Relaxed structures: Y2Zn17

In Y2Zn17, a fraction x of the Y atoms was replaced by Lu. Every composition used one cell of 19 atoms with 2 of these sites, and the atoms and the lattice relaxed.

Y2Zn17 (R-3m), relaxed in AM05 (SIESTA):
{"group": "R-3m", "cell": {"a": 8.709, "c": 12.741}, "sites": [["Y", "6c", 0, 0, 0.3365], ["Zn", "6c", 0, 0, 0.099], ["Zn", "9d", 0, 0.5, 0.5], ["Zn", "18f", 0, 0.2947, 0], ["Zn", "18h", 0.006, 0.503, 0.1532]]}

YLuZn17 (R3m), relaxed in PBEsol (VASP):
{"group": "R3m", "cell": {"a": 8.791, "c": 12.869}, "sites": [["Lu", "3a", 0, 0, 0.6647], ["Y", "3a", 0, 0, 0.3357], ["Zn", "3a", 0, 0, 0.0989], ["Zn", "3a", 0, 0, 0.8989], ["Zn", "9b", 0.0067, 0.5034, 0.1522], ["Zn", "9b", 0.1675, 0.335, 0.8339], ["Zn", "9b", 0.1721, 0.3442, 0.1809], ["Zn", "18c", 0.0362, 0.3685, 0.6668]]}

YLuZn17 (R3m), relaxed in AM05 (SIESTA):
{"group": "R3m", "cell": {"a": 8.673, "c": 12.729}, "sites": [["Lu", "3a", 0, 0, 0.6642], ["Y", "3a", 0, 0, 0.3365], ["Zn", "3a", 0, 0, 0.0984], ["Zn", "3a", 0, 0, 0.8998], ["Zn", "9b", 0.005, 0.5025, 0.1533], ["Zn", "9b", 0.167, 0.334, 0.8335], ["Zn", "9b", 0.1708, 0.3416, 0.1801], ["Zn", "18c", 0.0374, 0.3701, 0.6667]]}

Lu2Zn17 (R-3m), relaxed in r2SCAN (VASP):
{"group": "R-3m", "cell": {"a": 8.812, "c": 12.904}, "sites": [["Lu", "6c", 0, 0, 0.3355], ["Zn", "6c", 0, 0, 0.0999], ["Zn", "9d", 0, 0.5, 0.5], ["Zn", "18f", 0, 0.299, 0], ["Zn", "18h", 0.009, 0.5045, 0.1529]]}

Lu2Zn17 (R-3m), relaxed in AM05 (SIESTA):
{"group": "R-3m", "cell": {"a": 8.64, "c": 12.699}, "sites": [["Lu", "6c", 0, 0, 0.3357], ["Zn", "6c", 0, 0, 0.0995], ["Zn", "9d", 0, 0.5, 0.5], ["Zn", "18f", 0, 0.2979, 0], ["Zn", "18h", 0.0075, 0.5037, 0.1533]]}
